Relaxed structures: CuAu5Sn4

Films of CuAu5Sn4 with (110) faces were cut to different thicknesses. Each has the bulk's composition, and bare surfaces. The in-plane lattice was held at the bulk's, and all atoms relaxed.

CuAu5Sn4 (I4), relaxed in PBEsol:
{"group": "I4", "cell": {"a": 8.373, "c": 5.772}, "sites": [["Au", "2a", 0, 0, 0.4549], ["Au", "8c", 0.0828, 0.7486, 0.7559], ["Cu", "2a", 0, 0, 0.0036], ["Sn", "8c", 0.0677, 0.7005, 0.2415]]}

The (110) surface of CuAu5Sn4 (I4), 5.9 Å film, relaxed in r2SCAN:
10
Lattice="5.6979 0 0 -2.8489 6.0352 0 0 0 17.3479" pbc="T T F"
Sn 1.458 1.462 6.519
Au 4.219 0.939 6.72
Au 1.41 4.073 7.454
Sn -1.387 3.636 7.578
Au 0.292 0 8.674
Cu 2.846 0 8.674
Sn 1.462 2.399 9.77
Au 4.259 1.962 9.894
Au 1.37 5.097 10.628
Sn -1.391 4.574 10.829

The (110) surface of CuAu5Sn4 (I4), 5.9 Å film, relaxed in PBEsol:
10
Lattice="5.7713 0 0 -2.8856 5.9206 0 0 0 17.3479" pbc="T T F"
Sn 1.49 1.432 6.541
Au 4.268 0.906 6.752
Au 1.427 4.029 7.459
Sn -1.384 3.558 7.593
Au 0.285 0 8.674
Cu 2.838 0 8.674
Sn 1.502 2.362 9.754
Au 4.313 1.892 9.889
Au 1.382 5.014 10.596
Sn -1.395 4.489 10.807

The (110) surface of CuAu5Sn4 (I4), 11.8 Å film, relaxed in r2SCAN:
20
Lattice="5.6979 0 0 -2.8489 6.0352 0 0 0 23.2685" pbc="T T F"
Sn 1.39 1.431 6.477
Au 4.102 0.852 6.67
Sn -1.435 3.542 7.361
Au 1.326 4.022 7.437
Au -2.572 5.943 8.539
Cu 0.038 5.994 8.769
Au 4.321 2.037 9.743
Sn 1.488 2.229 9.908
Au 1.501 4.98 10.727
Sn -1.319 4.657 10.782
Au 1.501 1.055 12.542
Sn 4.379 1.378 12.486
Sn 1.488 3.806 13.361
Au -1.377 3.998 13.525
Cu 0.038 0.041 14.5
Au 3.126 0.092 14.73
Au 1.326 2.013 15.832
Sn 4.263 2.494 15.907
Au -1.596 5.183 16.598
Sn 1.39 4.604 16.791

The (110) surface of CuAu5Sn4 (I4), 11.8 Å film, relaxed in PBEsol:
20
Lattice="5.7713 0 0 -2.8856 5.9206 0 0 0 23.2685" pbc="T T F"
Sn 1.455 1.395 6.564
Au 4.179 0.826 6.729
Sn -1.417 3.486 7.425
Au 1.351 3.946 7.545
Au -2.619 5.827 8.576
Cu -0.018 5.874 8.765
Au 4.367 1.927 9.761
Sn 1.511 2.175 9.963
Au 1.493 4.923 10.703
Sn -1.347 4.555 10.779
Sn 4.424 1.366 12.489
Au 1.493 0.998 12.566
Sn 1.511 3.745 13.306
Au -1.404 3.994 13.507
Cu -0.018 0.047 14.504
Au 3.152 0.094 14.693
Au 1.351 1.974 15.724
Sn 4.354 2.435 15.843
Au -1.592 5.094 16.54
Sn 1.455 4.525 16.705

The (110) surface of CuAu5Sn4 (I4), 17.8 Å film, relaxed in r2SCAN:
30
Lattice="5.6979 0 0 -2.8489 6.0352 0 0 0 29.1891" pbc="T T F"
Sn 1.35 1.411 6.384
Au 4.054 0.83 6.538
Sn -1.492 3.501 7.317
Au 1.268 3.99 7.365
Au -2.634 5.925 8.42
Cu -0.023 5.978 8.645
Au 4.262 1.969 9.683
Sn 1.432 2.193 9.823
Au 1.45 4.979 10.596
Sn -1.375 4.634 10.698
Sn 4.415 1.378 12.442
Au 1.502 1.039 12.514
Sn 1.555 3.81 13.169
Au -1.341 3.981 13.492
Cu 0.17 0 14.595
Au 3.204 0 14.595
Au 1.508 2.055 15.697
Sn 4.404 2.226 16.02
Sn 1.566 4.658 16.747
Au -1.347 4.997 16.675
Sn 1.474 1.401 18.491
Au 4.299 1.056 18.593
Sn -1.416 3.842 19.366
Au 1.413 4.066 19.507
Cu 2.826 0.057 20.544
Au 0.215 0.11 20.769
Au 4.117 2.045 21.824
Sn 1.357 2.534 21.872
Au 1.205 5.205 22.651
Sn -1.499 4.624 22.805

The (110) surface of CuAu5Sn4 (I4), 17.8 Å film, relaxed in PBEsol:
30
Lattice="5.7713 0 0 -2.8856 5.9206 0 0 0 29.1891" pbc="T T F"
Sn 1.41 1.395 6.522
Au 4.121 0.813 6.676
Sn -1.473 3.458 7.422
Au 1.289 3.939 7.501
Au -2.667 5.808 8.512
Cu -0.076 5.859 8.721
Au 4.322 1.877 9.736
Sn 1.467 2.154 9.924
Au 1.458 4.917 10.639
Sn -1.392 4.529 10.771
Sn 4.483 1.354 12.48
Au 1.511 0.977 12.574
Sn 1.578 3.733 13.197
Au -1.376 3.938 13.546
Cu 0.097 0 14.595
Au 3.228 0 14.595
Au 1.51 1.983 15.643
Sn 4.464 2.188 15.993
Au -1.374 4.944 16.615
Sn 1.598 4.566 16.709
Sn 1.493 1.391 18.418
Au 4.344 1.004 18.551
Sn -1.419 3.766 19.265
Au 1.436 4.043 19.453
Cu 2.81 0.062 20.468
Au 0.219 0.112 20.677
Au 4.175 1.981 21.688
Sn 1.413 2.462 21.768
Au 1.236 5.107 22.513
Sn -1.476 4.526 22.667
